Relaxed structures: Li2LaYTe4

In Li2LaYTe4, one Li atom in 8 (site 2 of 2) was replaced by Na or Zn. All runs used one cell of 32 atoms, in which the atoms and the lattice relaxed.

Li2LaYTe4 (P2/m), relaxed in HISS+SOC (our DFT code):
{"group": "P2/m", "cell": {"a": 7.52, "b": 4.442, "c": 7.697, "beta": 109.85}, "sites": [["La", "1e", 0.5, 0.5, 0], ["Li", "1a", 0, 0, 0], ["Li", "1f", 0, 0.5, 0.5], ["Te", "2m", 0.2397, 0, 0.7361], ["Te", "2n", 0.2453, 0.5, 0.2591], ["Y", "1g", 0.5, 0, 0.5]]}

Li2LaYTe4 (P2/m), relaxed in HSE06 (VASP):
{"group": "P2/m", "cell": {"a": 7.499, "b": 4.432, "c": 7.679, "beta": 109.89}, "sites": [["La", "1e", 0.5, 0.5, 0], ["Li", "1a", 0, 0, 0], ["Li", "1f", 0, 0.5, 0.5], ["Te", "2m", 0.2384, 0, 0.7356], ["Te", "2n", 0.2438, 0.5, 0.2583], ["Y", "1g", 0.5, 0, 0.5]]}

Na substituting for Li (site 2 of 2) in Li2LaYTe4 (P2/m), 1 in 8, relaxed in r2SCAN (our DFT code):
{"group": "C2/m", "cell": {"a": 17.637, "b": 8.939, "c": 12.572, "beta": 91.16}, "sites": [["La", "2a", 0, 0, 0], ["La", "2b", 0, 0.5, 0], ["La", "4i", 0.2467, 0, 0.4984], ["Li", "2d", 0, 0.5, 0.5], ["Li", "4i", 0.2497, 0, 0.9996], ["Li", "8j", 0.1257, 0.2535, 0.2478], ["Na", "2c", 0, 0, 0.5], ["Te", "4i", 0.0017, 0.5, 0.7445], ["Te", "4i", 0.0024, 0, 0.7476], ["Te", "4i", 0.2483, 0, 0.7551], ["Te", "4i", 0.2495, 0.5, 0.7573], ["Te", "8j", 0.1212, 0.2572, 0.5036], ["Te", "8j", 0.1306, 0.2505, 0.9978], ["Y", "8j", 0.1256, 0.2509, 0.7509]]}

Na substituting for Li (site 2 of 2) in Li2LaYTe4 (P2/m), 1 in 8, relaxed in PBEsol (our DFT code):
{"group": "C2/m", "cell": {"a": 17.28, "b": 8.802, "c": 12.347, "beta": 91.48}, "sites": [["La", "2a", 0, 0, 0], ["La", "2b", 0, 0.5, 0], ["La", "4i", 0.2451, 0, 0.4975], ["Li", "2d", 0, 0.5, 0.5], ["Li", "4i", 0.2496, 0, 0.9986], ["Li", "8j", 0.1251, 0.2527, 0.2491], ["Na", "2c", 0, 0, 0.5], ["Te", "4i", 0.0003, 0.5, 0.7429], ["Te", "4i", 0.0009, 0, 0.7468], ["Te", "4i", 0.2488, 0, 0.2405], ["Te", "4i", 0.2497, 0, 0.7558], ["Te", "8j", 0.12, 0.2601, 0.5021], ["Te", "8j", 0.1321, 0.2505, 0.9992], ["Y", "8j", 0.1257, 0.2511, 0.751]]}

Na substituting for Li (site 2 of 2) in Li2LaYTe4 (P2/m), 1 in 8, relaxed in HISS+SOC (our DFT code):
{"group": "C2/m", "cell": {"a": 17.584, "b": 8.911, "c": 12.528, "beta": 91.14}, "sites": [["La", "2a", 0, 0, 0], ["La", "2b", 0, 0.5, 0], ["La", "4i", 0.2463, 0, 0.4982], ["Li", "2d", 0, 0.5, 0.5], ["Li", "4i", 0.2497, 0, 0.9995], ["Li", "8j", 0.1257, 0.2539, 0.2476], ["Na", "2c", 0, 0, 0.5], ["Te", "4i", 0.0017, 0.5, 0.7443], ["Te", "4i", 0.0025, 0, 0.7476], ["Te", "4i", 0.2482, 0, 0.7553], ["Te", "4i", 0.2495, 0.5, 0.7578], ["Te", "8j", 0.1212, 0.2579, 0.5035], ["Te", "8j", 0.1308, 0.2505, 0.998], ["Y", "8j", 0.1256, 0.251, 0.751]]}

Na substituting for Li (site 2 of 2) in Li2LaYTe4 (P2/m), 1 in 8, relaxed in HSE06 (VASP):
{"group": "C2/m", "cell": {"a": 17.539, "b": 8.893, "c": 12.488, "beta": 91.17}, "sites": [["La", "2a", 0, 0, 0], ["La", "2b", 0, 0.5, 0], ["La", "4i", 0.246, 0, 0.498], ["Li", "2d", 0, 0.5, 0.5], ["Li", "4i", 0.2496, 0, 0.9985], ["Li", "8j", 0.1256, 0.2534, 0.2488], ["Na", "2c", 0, 0, 0.5], ["Te", "4i", 0.0013, 0.5, 0.7437], ["Te", "4i", 0.0021, 0, 0.7473], ["Te", "4i", 0.2487, 0, 0.7555], ["Te", "4i", 0.2499, 0, 0.2416], ["Te", "8j", 0.1209, 0.2585, 0.503], ["Te", "8j", 0.1311, 0.2505, 0.9985], ["Y", "8j", 0.1257, 0.2511, 0.7511]]}

Zn substituting for Li (site 2 of 2) in Li2LaYTe4 (P2/m), 1 in 8, relaxed in r2SCAN (our DFT code):
{"group": "C2/m", "cell": {"a": 17.616, "b": 8.87, "c": 12.43, "beta": 91.01}, "sites": [["La", "2a", 0, 0, 0], ["La", "2b", 0, 0.5, 0], ["La", "4i", 0.2441, 0.5, 0.4955], ["Li", "2d", 0, 0.5, 0.5], ["Li", "4i", 0.2497, 0.5, 0.9979], ["Li", "8j", 0.1247, 0.2491, 0.2487], ["Te", "4i", 0.0028, 0.5, 0.7421], ["Te", "4i", 0.0033, 0, 0.7387], ["Te", "4i", 0.2486, 0.5, 0.2397], ["Te", "4i", 0.2495, 0, 0.2456], ["Te", "8j", 0.1181, 0.2385, 0.503], ["Te", "8j", 0.1307, 0.2494, 0.0002], ["Y", "8j", 0.1275, 0.2505, 0.752], ["Zn", "2c", 0, 0, 0.5]]}

Zn substituting for Li (site 2 of 2) in Li2LaYTe4 (P2/m), 1 in 8, relaxed in PBEsol (our DFT code):
{"group": "C2/m", "cell": {"a": 17.232, "b": 8.708, "c": 12.21, "beta": 91.19}, "sites": [["La", "2a", 0, 0, 0], ["La", "2b", 0, 0.5, 0], ["La", "4i", 0.2423, 0.5, 0.4937], ["Li", "2d", 0, 0.5, 0.5], ["Li", "4i", 0.2496, 0.5, 0.9962], ["Li", "8j", 0.1235, 0.25, 0.2487], ["Te", "4i", 0.0015, 0.5, 0.7404], ["Te", "4i", 0.002, 0, 0.7376], ["Te", "4i", 0.2464, 0.5, 0.2372], ["Te", "4i", 0.2469, 0, 0.2459], ["Te", "8j", 0.1162, 0.2362, 0.5018], ["Te", "8j", 0.1325, 0.2493, 0.0022], ["Y", "8j", 0.1283, 0.2511, 0.7529], ["Zn", "2c", 0, 0, 0.5]]}

Zn substituting for Li (site 2 of 2) in Li2LaYTe4 (P2/m), 1 in 8, relaxed in HSE06 (VASP):
{"group": "C2/m", "cell": {"a": 17.498, "b": 8.822, "c": 12.351, "beta": 91.0}, "sites": [["La", "2a", 0, 0, 0], ["La", "2b", 0, 0.5, 0], ["La", "4i", 0.2444, 0.5, 0.4956], ["Li", "2d", 0, 0.5, 0.5], ["Li", "4i", 0.2497, 0.5, 0.9992], ["Li", "8j", 0.1246, 0.2503, 0.2495], ["Te", "4i", 0.0025, 0.5, 0.7413], ["Te", "4i", 0.0032, 0, 0.7383], ["Te", "4i", 0.2478, 0.5, 0.2392], ["Te", "4i", 0.2486, 0, 0.2447], ["Te", "8j", 0.1177, 0.2391, 0.5025], ["Te", "8j", 0.1313, 0.2494, 0.0012], ["Y", "8j", 0.1278, 0.2509, 0.7524], ["Zn", "2c", 0, 0, 0.5]]}
